Relaxed structures: NbV2Sn2S10

In NbV2Sn2S10, one Sn atom in 6 was replaced by Sb, Hf or Bi. All runs used one cell of 45 atoms, in which the atoms and the lattice relaxed.

NbV2Sn2S10 (P-3m1), spin-polarized, relaxed in r2SCAN+D3(BJ):
{"group": "P-3m1", "cell": {"a": 3.467, "c": 28.998}, "sites": [["Nb", "1a", 0, 0, 0], ["S", "2d", "1/3", "2/3", 0.0511], ["S", "2d", "1/3", "2/3", 0.2396], ["S", "2d", "1/3", "2/3", 0.4465], ["S", "2d", "1/3", "2/3", 0.6589], ["S", "2d", "1/3", "2/3", 0.8525], ["Sn", "2c", 0, 0, 0.3938], ["V", "2c", 0, 0, 0.1938]]}

NbV2Sn2S10 (P-3m1), spin-polarized, relaxed in rVV10:
{"group": "P-3m1", "cell": {"a": 3.522, "c": 28.95}, "sites": [["Nb", "1a", 0, 0, 0], ["S", "2d", "1/3", "2/3", 0.1481], ["S", "2d", "1/3", "2/3", 0.3403], ["S", "2d", "1/3", "2/3", 0.5519], ["S", "2d", "1/3", "2/3", 0.7591], ["S", "2d", "1/3", "2/3", 0.9482], ["Sn", "2c", 0, 0, 0.3942], ["V", "2c", 0, 0, 0.1947]]}

NbV2Sn2S10 (P-3m1), spin-polarized, relaxed in HSE06+D3(BJ):
{"group": "P-3m1", "cell": {"a": 3.433, "c": 28.113}, "sites": [["Nb", "1a", 0, 0, 0], ["S", "2d", "1/3", "2/3", 0.0526], ["S", "2d", "1/3", "2/3", 0.2407], ["S", "2d", "1/3", "2/3", 0.4485], ["S", "2d", "1/3", "2/3", 0.6598], ["S", "2d", "1/3", "2/3", 0.8536], ["Sn", "2c", 0, 0, 0.3943], ["V", "2c", 0, 0, 0.1936]]}

Sb substituting for Sn in NbV2Sn2S10 (P-3m1), 1 in 6, spin-polarized, relaxed in r2SCAN+D3(BJ):
{"group": "P31m", "cell": {"a": 6.011, "c": 28.987}, "sites": [["Nb", "1a", 0, 0, 0.0001], ["Nb", "2b", "1/3", "2/3", 0.0001], ["S", "3c", 0, 0.3333, 0.6588], ["S", "3c", 0, 0.3333, 0.8524], ["S", "3c", 0, 0.3333, 0.0512], ["S", "3c", 0, 0.3338, 0.2398], ["S", "3c", 0, 0.3367, 0.447], ["S", "3c", 0, 0.6646, 0.3403], ["S", "3c", 0, 0.6666, 0.5534], ["S", "3c", 0, 0.6667, 0.949], ["S", "3c", 0, 0.6667, 0.7604], ["S", "3c", 0, 0.667, 0.1478], ["Sb", "1a", 0, 0, 0.3937], ["Sn", "1a", 0, 0, 0.6063], ["Sn", "2b", "1/3", "2/3", 0.3935], ["Sn", "2b", "1/3", "2/3", 0.6063], ["V", "1a", 0, 0, 0.1938], ["V", "1a", 0, 0, 0.8063], ["V", "2b", "1/3", "2/3", 0.1937], ["V", "2b", "1/3", "2/3", 0.8063]]}

Sb substituting for Sn in NbV2Sn2S10 (P-3m1), 1 in 6, spin-polarized, relaxed in rVV10:
{"group": "P31m", "cell": {"a": 6.106, "c": 28.978}, "sites": [["Nb", "1a", 0, 0, 0.9999], ["Nb", "2b", "1/3", "2/3", 0.9999], ["S", "3c", 0, 0.3333, 0.0516], ["S", "3c", 0, 0.3333, 0.852], ["S", "3c", 0, 0.3334, 0.6602], ["S", "3c", 0, 0.3337, 0.2403], ["S", "3c", 0, 0.3383, 0.4488], ["S", "3c", 0, 0.6632, 0.3394], ["S", "3c", 0, 0.6666, 0.5524], ["S", "3c", 0, 0.6667, 0.9482], ["S", "3c", 0, 0.6667, 0.7594], ["S", "3c", 0, 0.667, 0.1477], ["Sb", "1a", 0, 0, 0.3943], ["Sn", "1a", 0, 0, 0.6064], ["Sn", "2b", "1/3", "2/3", 0.394], ["Sn", "2b", "1/3", "2/3", 0.6064], ["V", "1a", 0, 0, 0.1942], ["V", "1a", 0, 0, 0.8055], ["V", "2b", "1/3", "2/3", 0.194], ["V", "2b", "1/3", "2/3", 0.8055]]}

Sb substituting for Sn in NbV2Sn2S10 (P-3m1), 1 in 6, spin-polarized, relaxed in HSE06+D3(BJ):
{"group": "P31m", "cell": {"a": 5.949, "c": 28.115}, "sites": [["Nb", "1a", 0, 0, 0], ["Nb", "2b", "1/3", "2/3", 0], ["S", "3c", 0, 0.3333, 0.8537], ["S", "3c", 0, 0.3333, 0.0526], ["S", "3c", 0, 0.3334, 0.6599], ["S", "3c", 0, 0.3338, 0.2405], ["S", "3c", 0, 0.3368, 0.4489], ["S", "3c", 0, 0.6639, 0.3395], ["S", "3c", 0, 0.6666, 0.5517], ["S", "3c", 0, 0.6667, 0.7595], ["S", "3c", 0, 0.6667, 0.9474], ["S", "3c", 0, 0.667, 0.1463], ["Sb", "1a", 0, 0, 0.3942], ["Sn", "1a", 0, 0, 0.606], ["Sn", "2b", "1/3", "2/3", 0.3941], ["Sn", "2b", "1/3", "2/3", 0.606], ["V", "1a", 0, 0, 0.1934], ["V", "1a", 0, 0, 0.8066], ["V", "2b", "1/3", "2/3", 0.1933], ["V", "2b", "1/3", "2/3", 0.8066]]}

Hf substituting for Sn in NbV2Sn2S10 (P-3m1), 1 in 6, spin-polarized, relaxed in r2SCAN+D3(BJ):
{"group": "P31m", "cell": {"a": 6.0, "c": 29.029}, "sites": [["Hf", "1a", 0, 0, 0.3948], ["Nb", "1a", 0, 0, 0.9999], ["Nb", "2b", "1/3", "2/3", 0.9999], ["S", "3c", 0, 0.3329, 0.2394], ["S", "3c", 0, 0.3333, 0.051], ["S", "3c", 0, 0.3333, 0.8525], ["S", "3c", 0, 0.3337, 0.6589], ["S", "3c", 0, 0.3344, 0.447], ["S", "3c", 0, 0.6665, 0.1473], ["S", "3c", 0, 0.6667, 0.9488], ["S", "3c", 0, 0.6667, 0.7604], ["S", "3c", 0, 0.6672, 0.5536], ["S", "3c", 0, 0.6683, 0.3411], ["Sn", "1a", 0, 0, 0.6064], ["Sn", "2b", "1/3", "2/3", 0.3937], ["Sn", "2b", "1/3", "2/3", 0.6062], ["V", "1a", 0, 0, 0.1936], ["V", "1a", 0, 0, 0.8062], ["V", "2b", "1/3", "2/3", 0.1936], ["V", "2b", "1/3", "2/3", 0.8062]]}

Hf substituting for Sn in NbV2Sn2S10 (P-3m1), 1 in 6, spin-polarized, relaxed in rVV10:
{"group": "P31m", "cell": {"a": 6.092, "c": 29.0}, "sites": [["Hf", "1a", 0, 0, 0.3988], ["Nb", "1a", 0, 0, 0.9999], ["Nb", "2b", "1/3", "2/3", 0.9999], ["S", "3c", 0, 0.3329, 0.2407], ["S", "3c", 0, 0.3333, 0.0517], ["S", "3c", 0, 0.3333, 0.8519], ["S", "3c", 0, 0.334, 0.6598], ["S", "3c", 0, 0.3377, 0.4483], ["S", "3c", 0, 0.6665, 0.1479], ["S", "3c", 0, 0.6667, 0.9481], ["S", "3c", 0, 0.6667, 0.7591], ["S", "3c", 0, 0.6676, 0.552], ["S", "3c", 0, 0.6764, 0.3403], ["Sn", "1a", 0, 0, 0.6062], ["Sn", "2b", "1/3", "2/3", 0.3921], ["Sn", "2b", "1/3", "2/3", 0.6058], ["V", "1a", 0, 0, 0.1947], ["V", "1a", 0, 0, 0.8053], ["V", "2b", "1/3", "2/3", 0.1945], ["V", "2b", "1/3", "2/3", 0.8053]]}

Hf substituting for Sn in NbV2Sn2S10 (P-3m1), 1 in 6, spin-polarized, relaxed in HSE06+D3(BJ):
{"group": "P31m", "cell": {"a": 5.94, "c": 28.146}, "sites": [["Hf", "1a", 0, 0, 0.395], ["Nb", "1a", 0, 0, 0.9999], ["Nb", "2b", "1/3", "2/3", 0.9999], ["S", "3c", 0, 0.3327, 0.2406], ["S", "3c", 0, 0.3333, 0.0525], ["S", "3c", 0, 0.3334, 0.8535], ["S", "3c", 0, 0.334, 0.6597], ["S", "3c", 0, 0.3347, 0.4492], ["S", "3c", 0, 0.6663, 0.1463], ["S", "3c", 0, 0.6667, 0.9473], ["S", "3c", 0, 0.6667, 0.7593], ["S", "3c", 0, 0.6671, 0.3399], ["S", "3c", 0, 0.6676, 0.5516], ["Sn", "1a", 0, 0, 0.6059], ["Sn", "2b", "1/3", "2/3", 0.3943], ["Sn", "2b", "1/3", "2/3", 0.6055], ["V", "1a", 0, 0, 0.1934], ["V", "1a", 0, 0, 0.8064], ["V", "2b", "1/3", "2/3", 0.1935], ["V", "2b", "1/3", "2/3", 0.8064]]}

Bi substituting for Sn in NbV2Sn2S10 (P-3m1), 1 in 6, spin-polarized, relaxed in r2SCAN+D3(BJ):
{"group": "P31m", "cell": {"a": 6.039, "c": 28.994}, "sites": [["Bi", "1a", 0, 0, 0.3943], ["Nb", "1a", 0, 0, 0.9996], ["Nb", "2b", "1/3", "2/3", 0.9996], ["S", "3c", 0, 0.333, 0.2382], ["S", "3c", 0, 0.3333, 0.0505], ["S", "3c", 0, 0.3333, 0.8526], ["S", "3c", 0, 0.3338, 0.6598], ["S", "3c", 0, 0.3529, 0.4483], ["S", "3c", 0, 0.6501, 0.3392], ["S", "3c", 0, 0.6666, 0.9488], ["S", "3c", 0, 0.6667, 0.7611], ["S", "3c", 0, 0.6672, 0.5548], ["S", "3c", 0, 0.6687, 0.1469], ["Sn", "1a", 0, 0, 0.6075], ["Sn", "2b", "1/3", "2/3", 0.3935], ["Sn", "2b", "1/3", "2/3", 0.6072], ["V", "1a", 0, 0, 0.1986], ["V", "1a", 0, 0, 0.8066], ["V", "2b", "1/3", "2/3", 0.1897], ["V", "2b", "1/3", "2/3", 0.8065]]}

Bi substituting for Sn in NbV2Sn2S10 (P-3m1), 1 in 6, spin-polarized, relaxed in rVV10:
{"group": "P31m", "cell": {"a": 6.126, "c": 28.972}, "sites": [["Bi", "1a", 0, 0, 0.396], ["Nb", "1a", 0, 0, 0.9996], ["Nb", "2b", "1/3", "2/3", 0.9996], ["S", "3c", 0, 0.3333, 0.0512], ["S", "3c", 0, 0.3333, 0.2394], ["S", "3c", 0, 0.3334, 0.8522], ["S", "3c", 0, 0.3341, 0.6609], ["S", "3c", 0, 0.3574, 0.4499], ["S", "3c", 0, 0.653, 0.3381], ["S", "3c", 0, 0.6666, 0.9481], ["S", "3c", 0, 0.6667, 0.7598], ["S", "3c", 0, 0.667, 0.1471], ["S", "3c", 0, 0.6677, 0.5534], ["Sn", "1a", 0, 0, 0.6075], ["Sn", "2b", "1/3", "2/3", 0.393], ["Sn", "2b", "1/3", "2/3", 0.607], ["V", "1a", 0, 0, 0.1943], ["V", "1a", 0, 0, 0.8058], ["V", "2b", "1/3", "2/3", 0.1931], ["V", "2b", "1/3", "2/3", 0.8057]]}
